Relaxed structures: Fe3Al

Films of Fe3Al with (110) faces were cut to different thicknesses. Each has the bulk's composition, and bare surfaces. The in-plane lattice was held at the bulk's, and all atoms relaxed.

The (110) surface of Fe3Al (Fm-3m), 4.0 Å film, spin-polarized, relaxed in PBEsol (VASP):
8
Lattice="4.0033 0 0 0 5.6615 0 0 0 15.0017" pbc="T T F"
Al 2.002 2.831 6.339
Fe 0 1.264 6.471
Fe 0 4.397 6.471
Fe 2.002 0 6.803
Fe 0 2.831 8.199
Fe 2.002 1.567 8.531
Fe 2.002 4.095 8.531
Al 0 0 8.662

The (110) surface of Fe3Al (Fm-3m), 6.0 Å film, spin-polarized, relaxed in PBEsol (VASP):
12
Lattice="4.0033 0 0 0 5.6615 0 0 0 17.0035" pbc="T T F"
Al 2.002 2.831 6.384
Fe 0 1.369 6.483
Fe 0 4.292 6.483
Fe 2.002 0 6.622
Al 0 0 8.502
Fe 2.002 1.457 8.502
Fe 0 2.831 8.502
Fe 2.002 4.204 8.502
Fe 2.002 0 10.381
Fe 0 1.369 10.52
Fe 0 4.292 10.52
Al 2.002 2.831 10.619

The (110) surface of Fe3Al (Fm-3m), 8.0 Å film, spin-polarized, relaxed in PBEsol (VASP):
16
Lattice="4.0033 0 0 0 5.6615 0 0 0 19.0052" pbc="T T F"
Al 2.002 2.831 6.266
Fe 2.002 0 6.503
Fe 0 1.381 6.6
Fe 0 4.28 6.6
Fe 2.002 1.421 8.385
Fe 2.002 4.241 8.385
Fe 0 2.831 8.546
Al 0 0 8.632
Al 2.002 2.831 10.373
Fe 2.002 0 10.459
Fe 0 1.41 10.62
Fe 0 4.252 10.62
Fe 2.002 1.449 12.405
Fe 2.002 4.212 12.405
Fe 0 2.831 12.502
Al 0 0 12.74
